Relaxed structures: Cu3AsS4

In Cu3AsS4, one Cu atom in 12 was replaced by Ag or Cd. All runs used one cell of 32 atoms, in which the atoms and the lattice relaxed.

Ag substituting for Cu in Cu3AsS4 (P-43m), 1 in 12, relaxed in r2SCAN (VASP):
{"group": "I-42m", "cell": {"a": 10.627, "c": 10.487}, "sites": [["Ag", "2a", 0, 0, 0], ["As", "8i", 0.2465, 0.2465, 0.5013], ["Cu", "2b", 0, 0, 0.5], ["Cu", "4c", 0, 0.5, 0], ["Cu", "16j", 0.0013, 0.2536, 0.7483], ["S", "8i", 0.1218, 0.1218, 0.6281], ["S", "8i", 0.1362, 0.1362, 0.1336], ["S", "16j", 0.1229, 0.3762, 0.8755]]}

Ag substituting for Cu in Cu3AsS4 (P-43m), 1 in 12, relaxed in PBEsol (VASP):
{"group": "I-42m", "cell": {"a": 10.558, "c": 10.445}, "sites": [["Ag", "2a", 0, 0, 0], ["As", "8i", 0.2471, 0.2471, 0.501], ["Cu", "2b", 0, 0, 0.5], ["Cu", "4c", 0, 0.5, 0], ["Cu", "16j", 0.0013, 0.2533, 0.748], ["S", "8i", 0.1205, 0.1205, 0.6293], ["S", "8i", 0.1335, 0.1335, 0.1358], ["S", "16j", 0.1208, 0.3781, 0.8735]]}

Cd substituting for Cu in Cu3AsS4 (P-43m), 1 in 12, relaxed in r2SCAN (VASP):
{"group": "I-42m", "cell": {"a": 10.642, "c": 10.582}, "sites": [["As", "8i", 0.2452, 0.2452, 0.4978], ["Cd", "2a", 0, 0, 0], ["Cu", "2b", 0, 0, 0.5], ["Cu", "4c", 0, 0.5, 0], ["Cu", "16j", 0.0035, 0.2543, 0.7472], ["S", "8i", 0.1224, 0.1224, 0.6267], ["S", "8i", 0.1362, 0.1362, 0.1376], ["S", "16j", 0.1221, 0.3776, 0.8745]]}

Cd substituting for Cu in Cu3AsS4 (P-43m), 1 in 12, relaxed in PBEsol (VASP):
{"group": "I-42m", "cell": {"a": 10.582, "c": 10.529}, "sites": [["As", "8i", 0.2455, 0.2455, 0.4975], ["Cd", "2a", 0, 0, 0], ["Cu", "2b", 0, 0, 0.5], ["Cu", "4c", 0, 0.5, 0], ["Cu", "16j", 0.0035, 0.2539, 0.7471], ["S", "8i", 0.1209, 0.1209, 0.6283], ["S", "8i", 0.1348, 0.1348, 0.1398], ["S", "16j", 0.1201, 0.3797, 0.8725]]}
